Relaxed structures: WVSe4

A uniaxial stress strained WVSe4 along [1-100]. Positive strain is tensile. The atoms and the rest of the lattice relaxed, so that the only stress is the imposed one.

WVSe4 (P-6m2), -0.75% uniaxial strain along [1-100], spin-polarized, relaxed in PBE+D3(BJ) (VASP):
{"group": "Amm2", "cell": {"a": 12.565, "b": 3.291, "c": 5.647}, "sites": [["Se", "4c", 0.1272, 0, 0.334], ["Se", "4c", 0.3657, 0, 0.9993], ["V", "2a", 0, 0, 0], ["W", "2b", 0.5, 0, 0.3333]]}

WVSe4 (P-6m2), -1.5% uniaxial strain along [1-100], spin-polarized, relaxed in PBE+D3(BJ) (VASP):
{"group": "Amm2", "cell": {"a": 12.58, "b": 3.297, "c": 5.605}, "sites": [["Se", "4c", 0.1273, 0, 0.3348], ["Se", "4c", 0.3656, 0, 0.9986], ["V", "2a", 0, 0, 0.9999], ["W", "2b", 0.5, 0, 0.3333]]}

WVSe4 (P-6m2), -2.25% uniaxial strain along [1-100], spin-polarized, relaxed in PBE+D3(BJ) (VASP):
{"group": "Amm2", "cell": {"a": 12.596, "b": 3.303, "c": 5.562}, "sites": [["Se", "4c", 0.1273, 0, 0.3359], ["Se", "4c", 0.3655, 0, 0.9975], ["V", "2a", 0, 0, 0.0001], ["W", "2b", 0.5, 0, 0.333]]}

WVSe4 (P-6m2), -2.25% uniaxial strain along [1-100], other dimensions held, spin-polarized, relaxed in PBE+D3(BJ) (VASP):
{"group": "Amm2", "cell": {"a": 12.545, "b": 3.285, "c": 5.562}, "sites": [["Se", "4c", 0.1279, 0, 0.3352], ["Se", "4c", 0.3647, 0, 0.9982], ["V", "2a", 0, 0, 0.9999], ["W", "2b", 0.5, 0, 0.3333]]}
